Computed properties of NbZr2Mo3N6 (P3m1)

NbZr2Mo3N6 was built from HfTi2Mo3N6 (P3m1; itself made from TiN by substitution) by replacing Hf by Nb, then replacing Ti by Zr.

PBE: plane-wave DFT, gave the structure
PET-OMat-S: machine-learned potential, relaxed for itself
r2SCAN: meta-GGA DFT, at the PBE geometry

Computing times, on virtual CPUs of a shared Intel Xeon (Granite Rapids) server
Method | k-points | One run
PBE | 11×11×2 | 2.5 min on 2 CPUs
r2SCAN | 11×11×2 | 6 min on 1 CPU
PET-OMat-S | n/a | 1.2 s on 1 CPU
One run is the wall time to compute the 12-atom cell from scratch, at fixed geometry with those k-points, plus any analysis of its bands, orbitals and charges, which differs between methods.

A machine-learned potential finds that this structure, once disturbed, distorts and gains at least 52 meV per atom. The spins were started parallel, and another order may lie lower.

data_NbZr2Mo3N6
_symmetry_space_group_name_H-M 'P3m1'
_symmetry_Int_Tables_number 156
_cell_length_a 3.205
_cell_length_b 3.205
_cell_length_c 14.861
_cell_angle_alpha 90
_cell_angle_beta 90
_cell_angle_gamma 120
loop_
_atom_site_label
_atom_site_fract_x
_atom_site_fract_y
_atom_site_fract_z
N1 0.6667 0.3333 0.0886
N2 0 0 0.2479
N3 0.3333 0.6667 0.4116
N4 0.6667 0.3333 0.5842
N5 0 0 0.74
N6 0.3333 0.6667 0.9118
Zr1 0 0 0.0069
Zr2 0 0 0.4974
Mo1 0.3333 0.6667 0.1654
Mo2 0.6667 0.3333 0.3385
Mo3 0.3333 0.6667 0.6826
Nb1 0.6667 0.3333 0.8251

Formation energy (eV/atom): PBE gives −0.745, PET-OMat-S gives −0.838
Spin moment per atom (μB): PBE gives 0.05, r2SCAN gives 0.07
Volume per atom (Å³): PBE gives 11.02, PET-OMat-S gives 11.01
Bulk modulus (GPa): PET-OMat-S gives 259

It has no band gap in PBE, and the states at the Fermi level are mainly Mo d.

At 0 K, PET-OMat-S finds it unstable, with imaginary vibration in a supercell of 48 atoms (down to 221i cm⁻¹).